Relaxed structures: Mo3InTe3

Biaxial strain was applied to Mo3InTe3 in the (11-20) plane. Positive strain is tensile. Indices refer to the conventional cell of the ordered crystal (P63/m). The atoms and the rest of the lattice relaxed, so that the only stress is the imposed one.

Mo3InTe3 (P63/m), relaxed in PBEsol (VASP):
{"group": "P6_3/m", "cell": {"a": 9.32, "c": 4.563}, "sites": [["In", "2c", "1/3", "2/3", 0.25], ["Mo", "6h", 0.0298, 0.1761, 0.25], ["Te", "6h", 0.0648, 0.3752, 0.75]]}

Mo3InTe3 (P63/m), -0.5% biaxial strain in the (11-20) plane, relaxed in PBEsol (VASP):
{"group": "P2_1/m", "cell": {"a": 9.296, "b": 4.54, "c": 9.299, "beta": 119.5}, "sites": [["In", "2e", 0.3331, 0.75, 0.6651], ["Mo", "2e", 0.0285, 0.75, 0.1759], ["Mo", "2e", 0.1468, 0.75, 0.9699], ["Mo", "2e", 0.1755, 0.25, 0.1458], ["Te", "2e", 0.0628, 0.25, 0.3752], ["Te", "2e", 0.3118, 0.25, 0.9346], ["Te", "2e", 0.374, 0.75, 0.3097]]}

Mo3InTe3 (P63/m), +0.5% biaxial strain in the (11-20) plane, relaxed in PBEsol (VASP):
{"group": "P2_1/m", "cell": {"a": 9.276, "b": 4.586, "c": 9.344, "beta": 119.76}, "sites": [["In", "2e", 0.332, 0.25, 0.6653], ["Mo", "2e", 0.0294, 0.25, 0.1754], ["Mo", "2e", 0.1469, 0.25, 0.9701], ["Mo", "2e", 0.1763, 0.75, 0.1454], ["Te", "2e", 0.0641, 0.75, 0.3733], ["Te", "2e", 0.3111, 0.75, 0.9347], ["Te", "2e", 0.3751, 0.25, 0.3085]]}

Mo3InTe3 (P63/m), +1% biaxial strain in the (11-20) plane, relaxed in PBEsol (VASP):
{"group": "P2_1/m", "cell": {"a": 9.235, "b": 4.609, "c": 9.365, "beta": 119.48}, "sites": [["In", "2e", 0.3308, 0.25, 0.664], ["Mo", "2e", 0.0291, 0.25, 0.1747], ["Mo", "2e", 0.1473, 0.25, 0.9697], ["Mo", "2e", 0.1765, 0.75, 0.1443], ["Te", "2e", 0.0636, 0.75, 0.3715], ["Te", "2e", 0.3115, 0.75, 0.9338], ["Te", "2e", 0.3749, 0.25, 0.3064]]}

Mo3InTe3 (P63/m), +1% biaxial strain in the (11-20) plane, other dimensions held, relaxed in PBEsol (VASP):
{"group": "P2_1/m", "cell": {"a": 9.321, "b": 4.609, "c": 9.391, "beta": 119.75}, "sites": [["In", "2e", 0.3321, 0.25, 0.6654], ["Mo", "2e", 0.029, 0.25, 0.1744], ["Mo", "2e", 0.1463, 0.25, 0.9705], ["Mo", "2e", 0.1754, 0.75, 0.1448], ["Te", "2e", 0.0631, 0.75, 0.3711], ["Te", "2e", 0.3099, 0.75, 0.9356], ["Te", "2e", 0.373, 0.25, 0.3073]]}
